Relaxed structures: In4N2PSb

In In4N2PSb, one Sb atom in 4 was replaced by S or As. All runs used one cell of 32 atoms, in which the atoms and the lattice relaxed.

In4N2PSb (Amm2), relaxed in r2SCAN+SOC:
{"group": "Amm2", "cell": {"a": 3.856, "b": 8.002, "c": 11.441}, "sites": [["In", "2b", 0.5, 0, 0.4799], ["In", "2b", 0.5, 0, 0.9588], ["In", "4d", 0, 0.2355, 0.7769], ["N", "4e", 0.5, 0.2496, 0.3758], ["P", "2a", 0, 0, 0.6261], ["Sb", "2a", 0, 0, 0.1297]]}

S substituting for Sb in In4N2PSb (Amm2), 1 in 4, relaxed in r2SCAN:
{"group": "Imm2", "cell": {"a": 7.894, "b": 15.711, "c": 11.164}, "sites": [["In", "4c", 0.2377, 0, 0.776], ["In", "4c", 0.2459, 0.5, 0.7735], ["In", "4d", 0, 0.1192, 0.9726], ["In", "4d", 0, 0.1248, 0.4787], ["In", "4d", 0, 0.3747, 0.9579], ["In", "4d", 0, 0.3751, 0.481], ["In", "8e", 0.2362, 0.247, 0.7796], ["N", "8e", 0.2443, 0.1238, 0.3696], ["N", "8e", 0.2474, 0.1218, 0.8801], ["P", "2a", 0, 0, 0.6233], ["P", "2b", 0, 0.5, 0.6257], ["P", "4d", 0, 0.2492, 0.6247], ["S", "2a", 0, 0, 0.1297], ["Sb", "2b", 0, 0.5, 0.1231], ["Sb", "4d", 0, 0.2497, 0.1263]]}

S substituting for Sb in In4N2PSb (Amm2), 1 in 4, relaxed in PBEsol:
{"group": "Imm2", "cell": {"a": 7.859, "b": 15.622, "c": 11.139}, "sites": [["In", "4c", 0.237, 0, 0.7763], ["In", "4c", 0.2463, 0.5, 0.7729], ["In", "4d", 0, 0.1195, 0.9735], ["In", "4d", 0, 0.1249, 0.4786], ["In", "4d", 0, 0.375, 0.4809], ["In", "4d", 0, 0.3752, 0.9563], ["In", "8e", 0.2356, 0.2468, 0.7798], ["N", "8e", 0.2436, 0.1239, 0.3694], ["N", "8e", 0.2476, 0.1218, 0.8804], ["P", "2a", 0, 0, 0.6233], ["P", "2b", 0, 0.5, 0.6256], ["P", "4d", 0, 0.2492, 0.6247], ["S", "2a", 0, 0, 0.1296], ["Sb", "2b", 0, 0.5, 0.1235], ["Sb", "4d", 0, 0.2511, 0.1265]]}

S substituting for Sb in In4N2PSb (Amm2), 1 in 4, relaxed in r2SCAN+SOC:
{"group": "Imm2", "cell": {"a": 7.891, "b": 15.704, "c": 11.165}, "sites": [["In", "4c", 0.2376, 0, 0.776], ["In", "4c", 0.246, 0.5, 0.7735], ["In", "4d", 0, 0.1192, 0.9725], ["In", "4d", 0, 0.1248, 0.4787], ["In", "4d", 0, 0.3748, 0.9578], ["In", "4d", 0, 0.3751, 0.481], ["In", "8e", 0.2362, 0.2471, 0.7796], ["N", "8e", 0.2443, 0.1238, 0.3696], ["N", "8e", 0.2474, 0.1219, 0.8801], ["P", "2a", 0, 0, 0.6233], ["P", "2b", 0, 0.5, 0.6257], ["P", "4d", 0, 0.2492, 0.6247], ["S", "2a", 0, 0, 0.1296], ["Sb", "2b", 0, 0.5, 0.1231], ["Sb", "4d", 0, 0.2498, 0.1263]]}

S substituting for Sb in In4N2PSb (Amm2), 1 in 4, relaxed in HSE06:
{"group": "Imm2", "cell": {"a": 7.87, "b": 15.667, "c": 11.159}, "sites": [["In", "4c", 0.2377, 0, 0.7761], ["In", "4c", 0.246, 0.5, 0.7735], ["In", "4d", 0, 0.1194, 0.9726], ["In", "4d", 0, 0.1248, 0.4786], ["In", "4d", 0, 0.3749, 0.9581], ["In", "4d", 0, 0.3751, 0.4809], ["In", "8e", 0.2363, 0.2471, 0.7795], ["N", "8e", 0.2447, 0.1237, 0.3696], ["N", "8e", 0.2472, 0.1219, 0.88], ["P", "2a", 0, 0, 0.6233], ["P", "2b", 0, 0.5, 0.6257], ["P", "4d", 0, 0.2492, 0.6247], ["S", "2a", 0, 0, 0.1294], ["Sb", "2b", 0, 0.5, 0.1233], ["Sb", "4d", 0, 0.2498, 0.1262]]}

As substituting for Sb in In4N2PSb (Amm2), 1 in 4, relaxed in r2SCAN:
{"group": "Imm2", "cell": {"a": 7.962, "b": 15.042, "c": 11.503}, "sites": [["As", "2a", 0, 0, 0.8852], ["In", "4c", 0.2263, 0, 0.208], ["In", "4c", 0.2414, 0, 0.7402], ["In", "4d", 0, 0.1251, 0.5186], ["In", "4d", 0, 0.1372, 0.0199], ["In", "4d", 0, 0.3745, 0.5178], ["In", "4d", 0, 0.3991, 0.0745], ["In", "8e", 0.2425, 0.2482, 0.2244], ["N", "8e", 0.2332, 0.1236, 0.6323], ["N", "8e", 0.2435, 0.1281, 0.1128], ["P", "2a", 0, 0, 0.3674], ["P", "2b", 0, 0.5, 0.3734], ["P", "4d", 0, 0.2505, 0.3685], ["Sb", "2b", 0, 0.5, 0.8517], ["Sb", "4d", 0, 0.2885, 0.8747]]}

As substituting for Sb in In4N2PSb (Amm2), 1 in 4, relaxed in PBEsol:
{"group": "Imm2", "cell": {"a": 7.941, "b": 14.963, "c": 11.456}, "sites": [["As", "2a", 0, 0, 0.1135], ["In", "4c", 0.2275, 0, 0.7907], ["In", "4c", 0.2397, 0, 0.2595], ["In", "4d", 0, 0.125, 0.4822], ["In", "4d", 0, 0.1376, 0.9788], ["In", "4d", 0, 0.3748, 0.4827], ["In", "4d", 0, 0.396, 0.9245], ["In", "8e", 0.2424, 0.2482, 0.776], ["N", "8e", 0.233, 0.123, 0.3683], ["N", "8e", 0.2452, 0.1276, 0.8872], ["P", "2a", 0, 0, 0.6334], ["P", "2b", 0, 0.5, 0.6295], ["P", "4d", 0, 0.2506, 0.6323], ["Sb", "2b", 0, 0.5, 0.1438], ["Sb", "4d", 0, 0.2884, 0.1261]]}

As substituting for Sb in In4N2PSb (Amm2), 1 in 4, relaxed in r2SCAN+SOC:
{"group": "Imm2", "cell": {"a": 7.959, "b": 15.044, "c": 11.499}, "sites": [["As", "2a", 0, 0, 0.885], ["In", "4c", 0.2261, 0, 0.2081], ["In", "4c", 0.2416, 0, 0.7402], ["In", "4d", 0, 0.1251, 0.5187], ["In", "4d", 0, 0.137, 0.0199], ["In", "4d", 0, 0.3745, 0.5178], ["In", "4d", 0, 0.399, 0.0741], ["In", "8e", 0.2424, 0.2483, 0.2243], ["N", "8e", 0.2333, 0.1236, 0.6323], ["N", "8e", 0.2436, 0.128, 0.1129], ["P", "2a", 0, 0, 0.3675], ["P", "2b", 0, 0.5, 0.3735], ["P", "4d", 0, 0.2505, 0.3686], ["Sb", "2b", 0, 0.5, 0.8517], ["Sb", "4d", 0, 0.2881, 0.8747]]}

As substituting for Sb in In4N2PSb (Amm2), 1 in 4, relaxed in HSE06:
{"group": "Imm2", "cell": {"a": 7.935, "b": 14.998, "c": 11.495}, "sites": [["As", "2a", 0, 0, 0.1152], ["In", "4c", 0.226, 0, 0.7926], ["In", "4c", 0.2418, 0, 0.2601], ["In", "4d", 0, 0.1253, 0.481], ["In", "4d", 0, 0.1376, 0.9809], ["In", "4d", 0, 0.3747, 0.4818], ["In", "4d", 0, 0.4003, 0.9254], ["In", "8e", 0.2425, 0.2481, 0.7754], ["N", "8e", 0.2334, 0.1241, 0.3674], ["N", "8e", 0.2426, 0.1282, 0.8871], ["P", "2a", 0, 0, 0.6324], ["P", "2b", 0, 0.5, 0.6261], ["P", "4d", 0, 0.2506, 0.631], ["Sb", "2b", 0, 0.5, 0.1496], ["Sb", "4d", 0, 0.2894, 0.1256]]}
